Relaxed structures: Ba2HfOS3

Biaxial strain was applied to Ba2HfOS3 in the (001) plane. Positive strain is tensile. Indices refer to the conventional cell of the ordered crystal (Immm). The atoms and the rest of the lattice relaxed, so that the only stress is the imposed one.

Ba2HfOS3 (Immm), relaxed in HSE06 (VASP):
{"group": "Immm", "cell": {"a": 4.114, "b": 5.025, "c": 16.23}, "sites": [["Ba", "4i", 0, 0, 0.3542], ["Hf", "2a", 0, 0, 0], ["O", "2b", 0, 0.5, 0.5], ["S", "2d", 0, 0.5, 0], ["S", "4i", 0, 0, 0.1598]]}

Ba2HfOS3 (Immm), relaxed in PBEsol (Quantum ESPRESSO):
{"group": "Immm", "cell": {"a": 4.119, "b": 4.991, "c": 16.07}, "sites": [["Ba", "4i", 0, 0, 0.3544], ["Hf", "2a", 0, 0, 0], ["O", "2b", 0, 0.5, 0.5], ["S", "2d", 0, 0.5, 0], ["S", "4i", 0, 0, 0.161]]}

Ba2HfOS3 (Immm), relaxed in vdW-DF-cx (SIESTA):
{"group": "Immm", "cell": {"a": 4.136, "b": 5.001, "c": 16.125}, "sites": [["Ba", "4i", 0, 0, 0.3548], ["Hf", "2a", 0, 0, 0], ["O", "2b", 0, 0.5, 0.5], ["S", "2d", 0, 0.5, 0], ["S", "4i", 0, 0, 0.1609]]}

Ba2HfOS3 (Immm), -1% biaxial strain in the (001) plane, relaxed in HSE06 (VASP):
{"group": "Immm", "cell": {"a": 4.073, "b": 4.975, "c": 16.305}, "sites": [["Ba", "4i", 0, 0, 0.3538], ["Hf", "2a", 0, 0, 0], ["O", "2b", 0, 0.5, 0.5], ["S", "2d", 0, 0.5, 0], ["S", "4i", 0, 0, 0.1598]]}

Ba2HfOS3 (Immm), -1% biaxial strain in the (001) plane, relaxed in PBEsol (Quantum ESPRESSO):
{"group": "Immm", "cell": {"a": 4.078, "b": 4.941, "c": 16.144}, "sites": [["Ba", "4i", 0, 0, 0.354], ["Hf", "2a", 0, 0, 0], ["O", "2b", 0, 0.5, 0.5], ["S", "2d", 0, 0.5, 0], ["S", "4i", 0, 0, 0.1609]]}

Ba2HfOS3 (Immm), -1% biaxial strain in the (001) plane, relaxed in r2SCAN (VASP):
{"group": "Immm", "cell": {"a": 4.087, "b": 4.98, "c": 16.337}, "sites": [["Ba", "4i", 0, 0, 0.3538], ["Hf", "2a", 0, 0, 0], ["O", "2b", 0, 0.5, 0.5], ["S", "2d", 0, 0.5, 0], ["S", "4i", 0, 0, 0.1598]]}

Ba2HfOS3 (Immm), -1% biaxial strain in the (001) plane, relaxed in vdW-DF-cx (SIESTA):
{"group": "Immm", "cell": {"a": 4.094, "b": 4.951, "c": 16.195}, "sites": [["Ba", "4i", 0, 0, 0.3544], ["Hf", "2a", 0, 0, 0], ["O", "2b", 0, 0.5, 0.5], ["S", "2d", 0, 0.5, 0], ["S", "4i", 0, 0, 0.1609]]}

Ba2HfOS3 (Immm), -0.5% biaxial strain in the (001) plane, relaxed in HSE06 (VASP):
{"group": "Immm", "cell": {"a": 4.094, "b": 5.0, "c": 16.27}, "sites": [["Ba", "4i", 0, 0, 0.354], ["Hf", "2a", 0, 0, 0], ["O", "2b", 0, 0.5, 0.5], ["S", "2d", 0, 0.5, 0], ["S", "4i", 0, 0, 0.1598]]}

Ba2HfOS3 (Immm), -0.5% biaxial strain in the (001) plane, relaxed in PBEsol (Quantum ESPRESSO):
{"group": "Immm", "cell": {"a": 4.099, "b": 4.966, "c": 16.107}, "sites": [["Ba", "4i", 0, 0, 0.3542], ["Hf", "2a", 0, 0, 0], ["O", "2b", 0, 0.5, 0.5], ["S", "2d", 0, 0.5, 0], ["S", "4i", 0, 0, 0.1609]]}

Ba2HfOS3 (Immm), -0.5% biaxial strain in the (001) plane, relaxed in r2SCAN (VASP):
{"group": "Immm", "cell": {"a": 4.108, "b": 5.005, "c": 16.298}, "sites": [["Ba", "4i", 0, 0, 0.354], ["Hf", "2a", 0, 0, 0], ["O", "2b", 0, 0.5, 0.5], ["S", "2d", 0, 0.5, 0], ["S", "4i", 0, 0, 0.1598]]}

Ba2HfOS3 (Immm), -0.5% biaxial strain in the (001) plane, relaxed in vdW-DF-cx (SIESTA):
{"group": "Immm", "cell": {"a": 4.115, "b": 4.976, "c": 16.159}, "sites": [["Ba", "4i", 0, 0, 0.3546], ["Hf", "2a", 0, 0, 0], ["O", "2b", 0, 0.5, 0.5], ["S", "2d", 0, 0.5, 0], ["S", "4i", 0, 0, 0.1609]]}

Ba2HfOS3 (Immm), +0.5% biaxial strain in the (001) plane, relaxed in HSE06 (VASP):
{"group": "Immm", "cell": {"a": 4.135, "b": 5.05, "c": 16.186}, "sites": [["Ba", "4i", 0, 0, 0.3544], ["Hf", "2a", 0, 0, 0], ["O", "2b", 0, 0.5, 0.5], ["S", "2d", 0, 0.5, 0], ["S", "4i", 0, 0, 0.1599]]}

Ba2HfOS3 (Immm), +0.5% biaxial strain in the (001) plane, relaxed in PBEsol (Quantum ESPRESSO):
{"group": "Immm", "cell": {"a": 4.14, "b": 5.016, "c": 16.033}, "sites": [["Ba", "4i", 0, 0, 0.3547], ["Hf", "2a", 0, 0, 0], ["O", "2b", 0, 0.5, 0.5], ["S", "2d", 0, 0.5, 0], ["S", "4i", 0, 0, 0.161]]}

Ba2HfOS3 (Immm), +0.5% biaxial strain in the (001) plane, relaxed in r2SCAN (VASP):
{"group": "Immm", "cell": {"a": 4.149, "b": 5.056, "c": 16.221}, "sites": [["Ba", "4i", 0, 0, 0.3544], ["Hf", "2a", 0, 0, 0], ["O", "2b", 0, 0.5, 0.5], ["S", "2d", 0, 0.5, 0], ["S", "4i", 0, 0, 0.1598]]}

Ba2HfOS3 (Immm), +0.5% biaxial strain in the (001) plane, relaxed in vdW-DF-cx (SIESTA):
{"group": "Immm", "cell": {"a": 4.156, "b": 5.026, "c": 16.09}, "sites": [["Ba", "4i", 0, 0, 0.355], ["Hf", "2a", 0, 0, 0], ["O", "2b", 0, 0.5, 0.5], ["S", "2d", 0, 0.5, 0], ["S", "4i", 0, 0, 0.1609]]}

Ba2HfOS3 (Immm), +1% biaxial strain in the (001) plane, relaxed in HSE06 (VASP):
{"group": "Immm", "cell": {"a": 4.156, "b": 5.075, "c": 16.147}, "sites": [["Ba", "4i", 0, 0, 0.3546], ["Hf", "2a", 0, 0, 0], ["O", "2b", 0, 0.5, 0.5], ["S", "2d", 0, 0.5, 0], ["S", "4i", 0, 0, 0.1599]]}

Ba2HfOS3 (Immm), +1% biaxial strain in the (001) plane, relaxed in PBEsol (Quantum ESPRESSO):
{"group": "Immm", "cell": {"a": 4.161, "b": 5.041, "c": 15.997}, "sites": [["Ba", "4i", 0, 0, 0.3549], ["Hf", "2a", 0, 0, 0], ["O", "2b", 0, 0.5, 0.5], ["S", "2d", 0, 0.5, 0], ["S", "4i", 0, 0, 0.161]]}

Ba2HfOS3 (Immm), +1% biaxial strain in the (001) plane, relaxed in r2SCAN (VASP):
{"group": "Immm", "cell": {"a": 4.169, "b": 5.081, "c": 16.182}, "sites": [["Ba", "4i", 0, 0, 0.3547], ["Hf", "2a", 0, 0, 0], ["O", "2b", 0, 0.5, 0.5], ["S", "2d", 0, 0.5, 0], ["S", "4i", 0, 0, 0.1599]]}

Ba2HfOS3 (Immm), +1% biaxial strain in the (001) plane, relaxed in vdW-DF-cx (SIESTA):
{"group": "Immm", "cell": {"a": 4.177, "b": 5.051, "c": 16.055}, "sites": [["Ba", "4i", 0, 0, 0.3553], ["Hf", "2a", 0, 0, 0], ["O", "2b", 0, 0.5, 0.5], ["S", "2d", 0, 0.5, 0], ["S", "4i", 0, 0, 0.1609]]}

Ba2HfOS3 (Immm), +1% biaxial strain in the (001) plane, other dimensions held, relaxed in HSE06 (VASP):
{"group": "Immm", "cell": {"a": 4.156, "b": 5.075, "c": 16.23}, "sites": [["Ba", "4i", 0, 0, 0.3547], ["Hf", "2a", 0, 0, 0], ["O", "2b", 0, 0.5, 0.5], ["S", "2d", 0, 0.5, 0], ["S", "4i", 0, 0, 0.1595]]}

Ba2HfOS3 (Immm), +1% biaxial strain in the (001) plane, other dimensions held, relaxed in PBEsol (Quantum ESPRESSO):
{"group": "Immm", "cell": {"a": 4.161, "b": 5.041, "c": 16.07}, "sites": [["Ba", "4i", 0, 0, 0.3549], ["Hf", "2a", 0, 0, 0], ["O", "2b", 0, 0.5, 0.5], ["S", "2d", 0, 0.5, 0], ["S", "4i", 0, 0, 0.1607]]}

Ba2HfOS3 (Immm), +1% biaxial strain in the (001) plane, other dimensions held, relaxed in r2SCAN (VASP):
{"group": "Immm", "cell": {"a": 4.169, "b": 5.081, "c": 16.26}, "sites": [["Ba", "4i", 0, 0, 0.3547], ["Hf", "2a", 0, 0, 0], ["O", "2b", 0, 0.5, 0.5], ["S", "2d", 0, 0.5, 0], ["S", "4i", 0, 0, 0.1595]]}

Ba2HfOS3 (Immm), +1% biaxial strain in the (001) plane, other dimensions held, relaxed in vdW-DF-cx (SIESTA):
{"group": "Immm", "cell": {"a": 4.177, "b": 5.051, "c": 16.125}, "sites": [["Ba", "4i", 0, 0, 0.3553], ["Hf", "2a", 0, 0, 0], ["O", "2b", 0, 0.5, 0.5], ["S", "2d", 0, 0.5, 0], ["S", "4i", 0, 0, 0.1606]]}
